Relaxed structures: Mg3Sc

Films of Mg3Sc with (111) faces were cut to different thicknesses. Each has the bulk's composition, and bare surfaces. The in-plane lattice was held at the bulk's, and all atoms relaxed.

Mg3Sc (Pm-3m), relaxed in PBEsol (VASP):
{"group": "Pm-3m", "cell": {"a": 4.48}, "sites": [["Mg", "3c", 0, 0.5, 0.5], ["Sc", "1a", 0, 0, 0]]}

The (111) surface of Mg3Sc (Pm-3m), 5.2 Å film, relaxed in PBEsol (VASP):
8
Lattice="6.336 0 0 -3.168 5.4872 0 0 0 15.5862" pbc="T T F"
Mg 0 1.77 6.332
Mg -1.635 4.602 6.332
Mg 1.635 4.602 6.332
Sc 3.168 1.829 6.956
Sc 0 3.658 8.63
Mg 1.533 0.885 9.254
Mg 4.803 0.885 9.254
Mg 3.168 3.717 9.254

The (111) surface of Mg3Sc (Pm-3m), 5.2 Å film, relaxed in PBE (SIESTA):
8
Lattice="6.3859 0 0 -3.1929 5.5303 0 0 0 15.5862" pbc="T T F"
Mg 0 1.78 6.335
Mg -1.652 4.64 6.335
Mg 1.651 4.64 6.335
Sc 3.193 1.843 6.951
Sc 0 3.687 8.635
Mg 1.541 0.89 9.251
Mg 4.844 0.89 9.251
Mg 3.193 3.75 9.251

The (111) surface of Mg3Sc (Pm-3m), 7.8 Å film, relaxed in PBEsol (VASP):
12
Lattice="6.336 0 0 -3.168 5.4872 0 0 0 18.1724" pbc="T T F"
Mg 0 1.811 6.513
Sc 3.168 1.829 6.549
Mg -1.6 4.582 6.513
Mg 1.6 4.582 6.513
Mg 1.584 0.915 9.086
Mg 4.752 0.915 9.086
Sc 0 3.658 9.086
Mg 3.168 3.658 9.086
Sc 0 0 11.624
Mg 3.168 0.018 11.66
Mg 1.6 2.734 11.66
Mg 4.736 2.734 11.66

The (111) surface of Mg3Sc (Pm-3m), 7.8 Å film, relaxed in PBE (SIESTA):
12
Lattice="6.3859 0 0 -3.1929 5.5303 0 0 0 18.1724" pbc="T T F"
Mg 0 1.818 6.482
Mg -1.619 4.622 6.482
Mg 1.619 4.622 6.482
Sc 3.193 1.843 6.564
Mg 1.596 0.922 9.086
Mg 4.789 0.922 9.086
Sc 0 3.687 9.086
Mg 3.193 3.687 9.086
Sc 0 0 11.609
Mg 3.193 0.026 11.691
Mg 1.619 2.752 11.691
Mg 4.767 2.752 11.691

The (111) surface of Mg3Sc (Pm-3m), 10.3 Å film, relaxed in PBEsol (VASP):
16
Lattice="6.336 0 0 -3.168 5.4872 0 0 0 20.7586" pbc="T T F"
Mg 0 1.787 6.459
Mg -1.62 4.594 6.459
Mg 1.62 4.594 6.459
Sc 3.168 1.829 6.695
Sc 0 3.658 8.907
Mg 1.562 0.902 9.133
Mg 4.774 0.902 9.133
Mg 3.168 3.684 9.133
Mg -1.562 2.756 11.626
Mg 1.562 2.756 11.626
Mg 0 5.461 11.626
Sc 0 0 11.852
Sc 3.168 1.829 14.064
Mg 0 1.871 14.299
Mg -1.548 4.552 14.299
Mg 1.548 4.552 14.299

The (111) surface of Mg3Sc (Pm-3m), 10.3 Å film, relaxed in PBE (SIESTA):
16
Lattice="6.3859 0 0 -3.1929 5.5303 0 0 0 20.7586" pbc="T T F"
Mg 0 1.793 6.407
Mg -1.64 4.634 6.407
Mg 1.64 4.634 6.407
Sc 3.193 1.843 6.681
Sc 0 3.687 8.877
Mg 1.572 0.907 9.127
Mg 4.814 0.907 9.127
Mg 3.193 3.715 9.127
Mg -1.572 2.779 11.631
Mg 1.572 2.779 11.631
Mg 0 5.502 11.631
Sc 0 0 11.882
Sc 3.193 1.843 14.077
Mg 0 1.894 14.351
Mg -1.553 4.583 14.351
Mg 1.553 4.583 14.351
